Relaxed structures: In4Ga2Se5S

A uniaxial stress strained In4Ga2Se5S along [1-100]. Positive strain is tensile. Indices refer to the conventional cell of the ordered crystal (P3m1). The atoms and the rest of the lattice relaxed, so that the only stress is the imposed one.

In4Ga2Se5S (P3m1), relaxed in rev-vdW-DF2 (VASP):
{"group": "P3m1", "cell": {"a": 3.939, "c": 24.651}, "sites": [["Ga", "1a", 0, 0, 0.329], ["Ga", "1b", "1/3", "2/3", 0.1123], ["In", "1a", 0, 0, 0.4359], ["In", "1b", "1/3", "2/3", 0.0052], ["In", "1c", "2/3", "1/3", 0.6685], ["In", "1c", "2/3", "1/3", 0.782], ["S", "1a", 0, 0, 0.9581], ["Se", "1a", 0, 0, 0.1578], ["Se", "1b", "1/3", "2/3", 0.6136], ["Se", "1b", "1/3", "2/3", 0.8367], ["Se", "1c", "2/3", "1/3", 0.2834], ["Se", "1c", "2/3", "1/3", 0.4905]]}

In4Ga2Se5S (P3m1), -2.4% uniaxial strain along [1-100], relaxed in rev-vdW-DF2 (VASP):
{"group": "Cm", "cell": {"a": 6.658, "b": 3.968, "c": 24.788, "beta": 90.61}, "sites": [["Ga", "2a", 0.0028, 0, 0.1122], ["Ga", "2a", 0.1655, 0.5, 0.3291], ["In", "2a", 0.171, 0.5, 0.4354], ["In", "2a", 0.3342, 0, 0.6689], ["In", "2a", 0.3384, 0, 0.7817], ["In", "2a", 0.4995, 0.5, 0.0058], ["S", "2a", 0.1603, 0.5, 0.9581], ["Se", "2a", 0.0027, 0, 0.8368], ["Se", "2a", 0.1686, 0.5, 0.158], ["Se", "2a", 0.3277, 0, 0.2832], ["Se", "2a", 0.3352, 0, 0.4904], ["Se", "2a", 0.4941, 0.5, 0.6135]]}

In4Ga2Se5S (P3m1), -2.4% uniaxial strain along [1-100], relaxed in r2SCAN+D3(BJ) (VASP):
{"group": "Cm", "cell": {"a": 6.599, "b": 3.933, "c": 24.925, "beta": 90.65}, "sites": [["Ga", "2a", 0.0053, 0, 0.1115], ["Ga", "2a", 0.1642, 0.5, 0.3294], ["In", "2a", 0.0005, 0, 0.0065], ["In", "2a", 0.1705, 0.5, 0.4342], ["In", "2a", 0.3333, 0, 0.67], ["In", "2a", 0.3378, 0, 0.7815], ["S", "2a", 0.161, 0.5, 0.9598], ["Se", "2a", 0.0022, 0, 0.8355], ["Se", "2a", 0.171, 0.5, 0.156], ["Se", "2a", 0.3264, 0, 0.2847], ["Se", "2a", 0.3348, 0, 0.4881], ["Se", "2a", 0.4931, 0.5, 0.6159]]}

In4Ga2Se5S (P3m1), +1.2% uniaxial strain along [1-100], relaxed in HSE06+D3 (VASP):
{"group": "Cm", "cell": {"a": 6.836, "b": 3.891, "c": 25.094, "beta": 90.26}, "sites": [["Ga", "2a", 0.0014, 0, 0.1112], ["Ga", "2a", 0.333, 0, 0.3301], ["In", "2a", 0.1664, 0.5, 0.67], ["In", "2a", 0.1684, 0.5, 0.7808], ["In", "2a", 0.3356, 0, 0.4346], ["In", "2a", 0.4997, 0.5, 0.0064], ["S", "2a", 0.3307, 0, 0.9618], ["Se", "2a", 0.0007, 0, 0.8328], ["Se", "2a", 0.1647, 0.5, 0.2867], ["Se", "2a", 0.1679, 0.5, 0.4865], ["Se", "2a", 0.3344, 0, 0.1545], ["Se", "2a", 0.4971, 0.5, 0.6178]]}

In4Ga2Se5S (P3m1), +1.2% uniaxial strain along [1-100], relaxed in rev-vdW-DF2 (VASP):
{"group": "Cm", "cell": {"a": 6.904, "b": 3.927, "c": 24.568, "beta": 90.25}, "sites": [["Ga", "2a", 0.0013, 0, 0.1124], ["Ga", "2a", 0.3329, 0, 0.3288], ["In", "2a", 0.1668, 0.5, 0.6685], ["In", "2a", 0.1686, 0.5, 0.7824], ["In", "2a", 0.3353, 0, 0.4361], ["In", "2a", 0.5, 0.5, 0.0048], ["S", "2a", 0.3308, 0, 0.958], ["Se", "2a", 0.0008, 0, 0.8368], ["Se", "2a", 0.1645, 0.5, 0.2834], ["Se", "2a", 0.1674, 0.5, 0.4905], ["Se", "2a", 0.3343, 0, 0.1577], ["Se", "2a", 0.4973, 0.5, 0.6137]]}

In4Ga2Se5S (P3m1), +1.2% uniaxial strain along [1-100], relaxed in r2SCAN+D3(BJ) (VASP):
{"group": "Cm", "cell": {"a": 6.843, "b": 3.891, "c": 24.718, "beta": 90.25}, "sites": [["Ga", "2a", 0.0023, 0, 0.1117], ["Ga", "2a", 0.3327, 0, 0.3291], ["In", "2a", 0.0003, 0, 0.0057], ["In", "2a", 0.1664, 0.5, 0.6695], ["In", "2a", 0.1683, 0.5, 0.782], ["In", "2a", 0.335, 0, 0.4349], ["S", "2a", 0.3311, 0, 0.9599], ["Se", "2a", 0.0005, 0, 0.8354], ["Se", "2a", 0.1643, 0.5, 0.285], ["Se", "2a", 0.1671, 0.5, 0.4881], ["Se", "2a", 0.3351, 0, 0.1558], ["Se", "2a", 0.4969, 0.5, 0.616]]}

In4Ga2Se5S (P3m1), +2.4% uniaxial strain along [1-100], relaxed in HSE06+D3 (VASP):
{"group": "Cm", "cell": {"a": 6.917, "b": 3.886, "c": 25.114, "beta": 90.44}, "sites": [["Ga", "2a", 0.0017, 0, 0.1109], ["Ga", "2a", 0.3321, 0, 0.3304], ["In", "2a", 0.1677, 0.5, 0.6699], ["In", "2a", 0.1708, 0.5, 0.7808], ["In", "2a", 0.3367, 0, 0.4349], ["In", "2a", 0.4993, 0.5, 0.0061], ["S", "2a", 0.3284, 0, 0.962], ["Se", "2a", 0.0021, 0, 0.8324], ["Se", "2a", 0.1626, 0.5, 0.2873], ["Se", "2a", 0.1679, 0.5, 0.4863], ["Se", "2a", 0.3346, 0, 0.1538], ["Se", "2a", 0.4961, 0.5, 0.6182]]}

In4Ga2Se5S (P3m1), +2.4% uniaxial strain along [1-100], relaxed in rev-vdW-DF2 (VASP):
{"group": "Cm", "cell": {"a": 6.986, "b": 3.916, "c": 24.468, "beta": 90.48}, "sites": [["Ga", "2a", 0.0025, 0, 0.1125], ["Ga", "2a", 0.3323, 0, 0.3286], ["In", "2a", 0.1671, 0.5, 0.6683], ["In", "2a", 0.1704, 0.5, 0.7827], ["In", "2a", 0.3371, 0, 0.4363], ["In", "2a", 0.4999, 0.5, 0.0045], ["S", "2a", 0.3285, 0, 0.958], ["Se", "2a", 0.0015, 0, 0.8369], ["Se", "2a", 0.1625, 0.5, 0.2833], ["Se", "2a", 0.1681, 0.5, 0.4905], ["Se", "2a", 0.3352, 0, 0.1577], ["Se", "2a", 0.495, 0.5, 0.6137]]}

In4Ga2Se5S (P3m1), +2.4% uniaxial strain along [1-100], relaxed in r2SCAN+D3(BJ) (VASP):
{"group": "Cm", "cell": {"a": 6.924, "b": 3.88, "c": 24.628, "beta": 90.43}, "sites": [["Ga", "2a", 0.0025, 0, 0.1119], ["Ga", "2a", 0.3317, 0, 0.3289], ["In", "2a", 0.0001, 0, 0.0055], ["In", "2a", 0.1677, 0.5, 0.6692], ["In", "2a", 0.1709, 0.5, 0.7822], ["In", "2a", 0.3365, 0, 0.4351], ["S", "2a", 0.3287, 0, 0.96], ["Se", "2a", 0.0017, 0, 0.8353], ["Se", "2a", 0.1621, 0.5, 0.285], ["Se", "2a", 0.1673, 0.5, 0.4881], ["Se", "2a", 0.335, 0, 0.1558], ["Se", "2a", 0.4957, 0.5, 0.616]]}

In4Ga2Se5S (P3m1), +2.4% uniaxial strain along [1-100], other dimensions held, relaxed in HSE06+D3 (VASP) (doubtful: a control may not isolate what it is meant to, or may not be quite as described):
{"group": "Cm", "cell": {"a": 6.917, "b": 3.9, "c": 25.082, "beta": 90.0}, "sites": [["Ga", "2a", 0.0004, 0, 0.8892], ["Ga", "2a", 0.3332, 0, 0.6696], ["In", "2a", 0.0003, 0, 0.9941], ["In", "2a", 0.1686, 0.5, 0.3301], ["In", "2a", 0.1694, 0.5, 0.2191], ["In", "2a", 0.3352, 0, 0.565], ["S", "2a", 0.331, 0, 0.038], ["Se", "2a", 0.1652, 0.5, 0.7126], ["Se", "2a", 0.1656, 0.5, 0.5136], ["Se", "2a", 0.3324, 0, 0.8463], ["Se", "2a", 0.4989, 0.5, 0.3817], ["Se", "2a", 0.4998, 0.5, 0.1676]]}

In4Ga2Se5S (P3m1), +2.4% uniaxial strain along [1-100], other dimensions held, relaxed in rev-vdW-DF2 (VASP):
{"group": "Cm", "cell": {"a": 6.986, "b": 3.939, "c": 24.651, "beta": 90.0}, "sites": [["Ga", "2a", 0.001, 0, 0.8878], ["Ga", "2a", 0.3332, 0, 0.671], ["In", "2a", 0.0007, 0, 0.9953], ["In", "2a", 0.1675, 0.5, 0.3314], ["In", "2a", 0.1693, 0.5, 0.2176], ["In", "2a", 0.3357, 0, 0.5639], ["S", "2a", 0.3313, 0, 0.0413], ["Se", "2a", 0.165, 0.5, 0.7159], ["Se", "2a", 0.166, 0.5, 0.5102], ["Se", "2a", 0.333, 0, 0.8431], ["Se", "2a", 0.4978, 0.5, 0.3854], ["Se", "2a", 0.4997, 0.5, 0.1639]]}

In4Ga2Se5S (P3m1), +2.4% uniaxial strain along [1-100], other dimensions held, relaxed in r2SCAN+D3(BJ) (VASP):
{"group": "Cm", "cell": {"a": 6.924, "b": 3.904, "c": 24.788, "beta": 90.0}, "sites": [["Ga", "2a", 0.0019, 0, 0.8885], ["Ga", "2a", 0.3321, 0, 0.6708], ["In", "2a", 0.0013, 0, 0.9944], ["In", "2a", 0.168, 0.5, 0.3303], ["In", "2a", 0.1695, 0.5, 0.218], ["In", "2a", 0.3345, 0, 0.5651], ["S", "2a", 0.3319, 0, 0.0394], ["Se", "2a", 0.1641, 0.5, 0.7144], ["Se", "2a", 0.1648, 0.5, 0.5126], ["Se", "2a", 0.3338, 0, 0.845], ["Se", "2a", 0.4982, 0.5, 0.3831], ["Se", "2a", 0.4999, 0.5, 0.1654]]}
